Relaxed structures: Mg2SiO4

The crystal structure of Mg2SiO4 was changed from Fd-3m to I-42d or Fddd. The composition was held, and the atoms and the lattice relaxed within each structure's symmetry.

Mg2SiO4 (I-42d), relaxed in r2SCAN (VASP):
{"group": "I-42d", "cell": {"a": 6.928, "c": 6.474}, "sites": [["Mg", "8d", 0.1793, 0.75, 0.625], ["O", "16e", 0.0111, 0.6988, 0.3863], ["Si", "4a", 0, 0, 0]]}

Mg2SiO4 (I-42d), relaxed in AM05 (SIESTA):
{"group": "I-42d", "cell": {"a": 6.999, "c": 6.276}, "sites": [["Mg", "8d", 0.211, 0.75, 0.625], ["O", "16e", 0.0346, 0.705, 0.376], ["Si", "4a", 0, 0, 0]]}
